Relaxed structures: CoCu2Al2

Superlattices of CoCu2Al2 and CoPt2Al2 were built with (010) interfaces. Each has n planes of Cu and then n of Pt, and n was varied. Indices refer to the conventional cell of the ordered crystal (Imm2). Each stands free: its atoms and lattice relaxed, so the two kinds of layer share one in-plane lattice. The two pure crystals are given unstrained, in the same structure.

CoCuPtAl2 (Pmm2), 1 + 1 superlattice, relaxed in PBEsol (VASP):
{"group": "Pmm2", "cell": {"a": 2.786, "b": 3.53, "c": 13.143}, "sites": [["Al", "1a", 0, 0, 0.0137], ["Al", "1a", 0, 0, 0.3964], ["Al", "1d", 0.5, 0.5, 0.5141], ["Al", "1d", 0.5, 0.5, 0.8947], ["Co", "1a", 0, 0, 0.5901], ["Co", "1d", 0.5, 0.5, 0.0851], ["Cu", "1d", 0.5, 0.5, 0.3069], ["Cu", "1d", 0.5, 0.5, 0.6934], ["Pt", "1a", 0, 0, 0.2032], ["Pt", "1a", 0, 0, 0.8026]]}

CoCuPtAl2 (Pmn21), 2 + 2 superlattice, relaxed in PBEsol (VASP):
{"group": "Pmn2_1", "cell": {"a": 2.775, "b": 7.076, "c": 13.213}, "sites": [["Al", "2a", 0, 0.3686, 0.0175], ["Al", "2a", 0, 0.3891, 0.3986], ["Al", "2a", 0, 0.868, 0.3924], ["Al", "2a", 0, 0.8734, 0.0112], ["Co", "2a", 0, 0.3794, 0.5861], ["Co", "2a", 0, 0.8788, 0.5882], ["Cu", "2a", 0, 0.3804, 0.1981], ["Cu", "2a", 0, 0.3844, 0.799], ["Pt", "2a", 0, 0.8624, 0.8115], ["Pt", "2a", 0, 0.8641, 0.1974]]}
